Relaxed structures: Y8AsP3Te4

In Y8AsP3Te4, one Y atom in 16 (next to 1 As, 2 P and 3 Te) was replaced by Sc, La or Lu. All runs used one cell of 32 atoms, in which the atoms and the lattice relaxed.

Y8AsP3Te4 (R-3m), relaxed in r2SCAN:
{"group": "R-3m", "cell": {"a": 8.284, "c": 21.182}, "sites": [["As", "3a", 0, 0, 0], ["P", "9e", 0, 0.5, 0], ["Te", "3b", 0, 0, 0.5], ["Te", "9d", 0, 0.5, 0.5], ["Y", "6c", 0, 0, 0.2634], ["Y", "18h", 0.0053, 0.5026, 0.2626]]}

Y8AsP3Te4 (R-3m), relaxed in PBEsol:
{"group": "R-3m", "cell": {"a": 8.167, "c": 20.926}, "sites": [["As", "3a", 0, 0, 0], ["P", "9e", 0, 0.5, 0], ["Te", "3b", 0, 0, 0.5], ["Te", "9d", 0, 0.5, 0.5], ["Y", "6c", 0, 0, 0.2631], ["Y", "18h", 0.0053, 0.5026, 0.2622]]}

Y8AsP3Te4 (R-3m), relaxed in HSE06:
{"group": "R-3m", "cell": {"a": 8.246, "c": 21.126}, "sites": [["As", "3a", 0, 0, 0], ["P", "9e", 0, 0.5, 0], ["Te", "3b", 0, 0, 0.5], ["Te", "9d", 0, 0.5, 0.5], ["Y", "6c", 0, 0, 0.2634], ["Y", "18h", 0.0054, 0.5027, 0.2625]]}

Sc substituting for Y (next to 1 As, 2 P and 3 Te) in Y8AsP3Te4 (R-3m), 1 in 16, relaxed in r2SCAN:
32
Lattice="4.1291 -7.153 -0.002 4.1301 7.1535 0 -0.003 4.7708 14.0771" pbc="T T T"
Y 2.093 -1.208 1.448
Y 4.123 -4.735 1.479
Y 6.162 -1.203 1.479
Y 4.135 2.381 1.464
Te 4.122 -2.38 3.503
Te 2.063 1.187 3.506
Te 6.194 1.193 3.514
Te 4.134 4.773 3.506
Y 4.13 -0.036 5.542
Y 2.031 3.596 5.543
Y 6.227 3.595 5.542
Y 4.127 7.155 5.563
P 2.064 -1.192 7.036
P 6.193 -1.183 7.049
As 4.138 2.38 7.049
P 8.251 2.381 7.049
Y 4.127 -2.383 8.521
Y 2.033 1.173 8.539
Y 4.131 4.806 8.539
Y 6.227 1.174 8.588
Te 4.073 -0.032 10.599
Te 2.064 3.578 10.552
Te 6.194 3.642 10.599
Te 4.192 7.118 10.602
Y 4.13 2.384 12.575
Y 2.097 5.985 12.559
Y 4.126 9.499 12.559
Sc 6.142 5.992 12.68
P 4.158 4.791 14.037
As 8.217 4.794 14.027
P 6.191 8.31 14.037
P 6.191 1.194 14.065

Sc substituting for Y (next to 1 As, 2 P and 3 Te) in Y8AsP3Te4 (R-3m), 1 in 16, relaxed in PBEsol:
32
Lattice="4.0706 -7.0517 -0.0017 4.0717 7.0523 0 -0.0026 4.703 13.9062" pbc="T T T"
Y 2.063 -1.191 1.433
Y 4.066 -4.668 1.47
Y 6.076 -1.187 1.47
Y 4.076 2.348 1.453
Te 4.062 -2.345 3.46
Te 2.034 1.168 3.463
Te 6.106 1.176 3.471
Te 4.077 4.706 3.463
Y 4.072 -0.036 5.467
Y 2.003 3.545 5.469
Y 6.139 3.543 5.467
Y 4.068 7.054 5.489
P 2.035 -1.175 6.951
P 6.106 -1.164 6.965
As 4.081 2.345 6.964
P 8.132 2.347 6.965
Y 4.07 -2.35 8.422
Y 2.004 1.158 8.44
Y 4.071 4.737 8.44
Y 6.139 1.157 8.501
Te 2.035 3.527 10.425
Te 4.005 -0.038 10.475
Te 6.107 3.603 10.475
Te 4.142 7.012 10.475
Y 4.074 2.35 12.416
Y 2.068 5.902 12.399
Y 4.066 9.362 12.399
Sc 6.056 5.907 12.515
P 6.104 1.177 13.895
P 4.101 4.723 13.864
As 8.101 4.726 13.853
P 6.104 8.192 13.864

Sc substituting for Y (next to 1 As, 2 P and 3 Te) in Y8AsP3Te4 (R-3m), 1 in 16, relaxed in HSE06:
32
Lattice="4.1098 -7.1195 -0.0019 4.1108 7.1201 0 -0.0029 4.7484 14.0396" pbc="T T T"
Y 2.084 -1.203 1.442
Y 4.105 -4.712 1.477
Y 6.133 -1.199 1.477
Y 4.114 2.371 1.461
Te 4.101 -2.368 3.493
Te 2.054 1.18 3.496
Te 6.165 1.187 3.504
Te 4.116 4.752 3.496
Y 4.111 -0.037 5.527
Y 2.021 3.58 5.528
Y 6.199 3.578 5.527
Y 4.107 7.122 5.549
P 2.054 -1.186 7.018
P 6.164 -1.177 7.031
As 4.119 2.368 7.03
P 8.212 2.37 7.031
Y 4.108 -2.372 8.497
Y 2.023 1.168 8.515
Y 4.111 4.784 8.515
Y 6.199 1.168 8.568
Te 2.054 3.561 10.524
Te 4.048 -0.035 10.574
Te 6.165 3.632 10.574
Te 4.178 7.081 10.575
Y 4.112 2.373 12.542
Y 2.089 5.959 12.525
Y 4.105 9.452 12.525
Sc 6.112 5.965 12.645
P 6.163 1.189 14.027
P 4.141 4.769 13.998
As 8.178 4.772 13.987
P 6.162 8.269 13.998

La substituting for Y (next to 1 As, 2 P and 3 Te) in Y8AsP3Te4 (R-3m), 1 in 16, relaxed in r2SCAN:
32
Lattice="4.1585 -7.2016 0.0014 4.1575 7.201 0 0.002 4.7995 14.1779" pbc="T T T"
P 2.078 3.601 0.012
P 2.08 -3.558 0.051
As 0.039 -0.022 0.053
P 4.122 -0.023 0.051
Y 4.162 -4.761 1.52
Y 6.204 -1.223 1.52
Y 4.155 2.402 1.499
Y 2.114 -1.221 1.563
Te 4.168 -2.407 3.562
Te 2.08 1.21 3.56
Te 6.237 1.2 3.551
Te 4.15 4.795 3.56
Y 4.156 -0.039 5.582
Y 2.047 3.619 5.584
Y 6.27 3.621 5.582
Y 4.161 7.199 5.597
P 2.08 -1.201 7.087
P 0.01 2.405 7.073
As 4.148 2.406 7.075
P 2.079 5.99 7.073
Y 6.269 1.181 8.533
Y 4.158 -2.401 8.572
Y 2.046 1.179 8.59
Y 4.159 4.84 8.59
Te 4.225 0.038 10.576
Te 6.237 3.523 10.576
Te 2.08 3.6 10.64
Te 4.09 7.24 10.577
La 6.215 6.013 12.596
Y 4.156 2.401 12.715
Y 2.114 6.015 12.695
Y 4.163 9.564 12.695

La substituting for Y (next to 1 As, 2 P and 3 Te) in Y8AsP3Te4 (R-3m), 1 in 16, relaxed in PBEsol:
32
Lattice="4.0991 -7.0987 0.0014 4.0981 7.0982 0 0.0021 4.7309 14.0047" pbc="T T T"
P 2.05 -3.512 0.049
P 4.066 -0.02 0.049
P 2.049 3.549 0.012
As 0.035 -0.02 0.053
Y 4.102 -4.692 1.51
Y 6.115 -1.207 1.51
Y 4.096 2.367 1.489
Y 2.085 -1.204 1.553
Te 4.109 -2.373 3.519
Te 2.051 1.193 3.516
Te 6.148 1.182 3.508
Te 4.09 4.726 3.516
Y 4.097 -0.039 5.506
Y 2.018 3.567 5.508
Y 6.18 3.57 5.506
Y 4.102 7.096 5.522
P 2.05 -1.184 7.001
P 0.011 2.372 6.986
As 4.087 2.372 6.988
P 2.05 5.903 6.986
Y 6.18 1.164 8.427
Y 4.098 -2.366 8.476
Y 2.016 1.161 8.495
Y 4.1 4.771 8.495
Te 4.17 0.041 10.448
Te 6.148 3.466 10.448
Te 2.05 3.548 10.509
Te 4.026 7.14 10.45
La 6.127 5.927 12.43
Y 2.083 5.926 12.533
Y 4.105 9.43 12.533
Y 4.095 2.368 12.553

La substituting for Y (next to 1 As, 2 P and 3 Te) in Y8AsP3Te4 (R-3m), 1 in 16, relaxed in HSE06:
32
Lattice="4.1394 -7.1683 0.0014 4.1382 7.1676 0 0.002 4.7773 14.1399" pbc="T T T"
P 2.068 3.584 0.012
P 2.071 -3.542 0.051
As 0.039 -0.022 0.053
P 4.103 -0.022 0.051
Y 4.141 -4.739 1.515
Y 6.174 -1.216 1.515
Y 4.138 2.389 1.494
Y 2.106 -1.216 1.558
Te 6.208 1.194 3.541
Te 4.15 -2.396 3.552
Te 2.071 1.205 3.55
Te 4.13 4.772 3.55
Y 4.137 -0.04 5.567
Y 2.036 3.603 5.568
Y 6.242 3.605 5.567
Y 4.142 7.165 5.583
P 2.07 -1.195 7.068
P 0.01 2.394 7.054
As 4.128 2.395 7.056
P 2.07 5.962 7.054
Y 4.138 -2.389 8.55
Y 6.241 1.175 8.509
Y 2.035 1.172 8.569
Y 4.141 4.819 8.569
Te 4.209 0.04 10.548
Te 6.208 3.503 10.548
Te 4.068 7.208 10.55
Te 2.07 3.583 10.611
La 6.185 5.986 12.564
Y 4.136 2.391 12.68
Y 2.105 5.987 12.66
Y 4.144 9.519 12.66

Lu substituting for Y (next to 1 As, 2 P and 3 Te) in Y8AsP3Te4 (R-3m), 1 in 16, relaxed in r2SCAN:
32
Lattice="4.1356 -7.1633 -0.0004 4.1358 7.1635 0 -0.0006 4.776 14.1001" pbc="T T T"
Y 4.137 -4.737 1.493
Y 2.1 -1.213 1.473
Y 6.171 -1.215 1.493
Y 4.134 2.389 1.476
Te 4.13 -2.385 3.518
Te 2.067 1.189 3.518
Te 6.204 1.194 3.523
Te 4.14 4.779 3.518
Y 4.137 -0.037 5.554
Y 2.035 3.601 5.553
Y 6.237 3.6 5.554
Y 4.134 7.164 5.573
P 2.068 -1.194 7.05
P 6.203 -1.19 7.056
As 4.14 2.386 7.056
P 8.268 2.386 7.056
Y 4.136 -2.388 8.53
Y 2.035 1.176 8.548
Y 4.135 4.813 8.548
Y 6.237 1.175 8.571
Te 4.106 -0.017 10.599
Te 2.068 3.582 10.573
Te 6.203 3.616 10.599
Te 4.166 7.146 10.599
Y 4.138 2.387 12.613
Y 2.1 5.991 12.595
Lu 6.165 5.992 12.638
Y 4.133 9.513 12.595
P 4.156 4.789 14.077
As 8.251 4.788 14.076
P 6.203 8.334 14.077
P 2.068 8.357 14.095

Lu substituting for Y (next to 1 As, 2 P and 3 Te) in Y8AsP3Te4 (R-3m), 1 in 16, relaxed in PBEsol:
32
Lattice="4.0776 -7.0629 -0.0003 4.0778 7.063 0 -0.0005 4.7089 13.9306" pbc="T T T"
Y 4.079 -4.671 1.483
Y 2.07 -1.195 1.462
Y 6.085 -1.197 1.483
Y 4.077 2.355 1.465
Te 4.073 -2.351 3.476
Te 2.038 1.172 3.477
Te 6.117 1.177 3.481
Te 4.082 4.712 3.477
Y 4.079 -0.037 5.479
Y 6.149 3.549 5.479
Y 2.006 3.55 5.478
Y 4.076 7.064 5.499
P 2.039 -1.177 6.965
P 6.116 -1.172 6.971
As 4.082 2.352 6.971
P 8.151 2.352 6.971
Y 4.078 -2.355 8.434
Y 2.007 1.16 8.452
Y 6.149 1.159 8.48
Y 4.076 4.745 8.452
Te 2.039 3.532 10.446
Te 4.046 -0.018 10.471
Te 6.117 3.568 10.471
Te 4.11 7.044 10.469
Y 2.071 5.908 12.436
Y 4.075 9.378 12.436
Y 4.08 2.353 12.454
Lu 6.078 5.908 12.479
P 4.095 4.719 13.909
As 8.137 4.719 13.907
P 2.039 8.24 13.927
P 6.116 8.22 13.909

Lu substituting for Y (next to 1 As, 2 P and 3 Te) in Y8AsP3Te4 (R-3m), 1 in 16, relaxed in HSE06:
32
Lattice="4.1181 -7.1334 -0.0002 4.1186 7.1336 0 -0.0002 4.7559 14.0673" pbc="T T T"
Y 4.12 -4.716 1.491
Y 2.092 -1.208 1.476
Y 6.144 -1.211 1.491
Y 4.117 2.379 1.473
Te 4.114 -2.375 3.511
Te 2.059 1.184 3.512
Te 6.178 1.189 3.515
Te 4.122 4.758 3.512
Y 4.119 -0.038 5.54
Y 2.025 3.586 5.54
Y 6.211 3.585 5.54
Y 4.117 7.134 5.56
P 2.059 -1.189 7.034
P 6.177 -1.185 7.038
As 4.122 2.376 7.038
P 8.234 2.377 7.038
Y 4.119 -2.378 8.509
Y 2.025 1.171 8.528
Y 6.212 1.17 8.547
Y 4.117 4.794 8.528
Te 2.059 3.567 10.548
Te 4.093 -0.014 10.569
Te 6.178 3.596 10.569
Te 4.144 7.119 10.569
Y 4.121 2.377 12.586
Y 2.093 5.967 12.567
Lu 6.14 5.966 12.602
Y 4.116 9.471 12.567
P 4.133 4.765 14.049
As 8.222 4.765 14.049
P 6.177 8.305 14.049
P 2.06 8.322 14.063
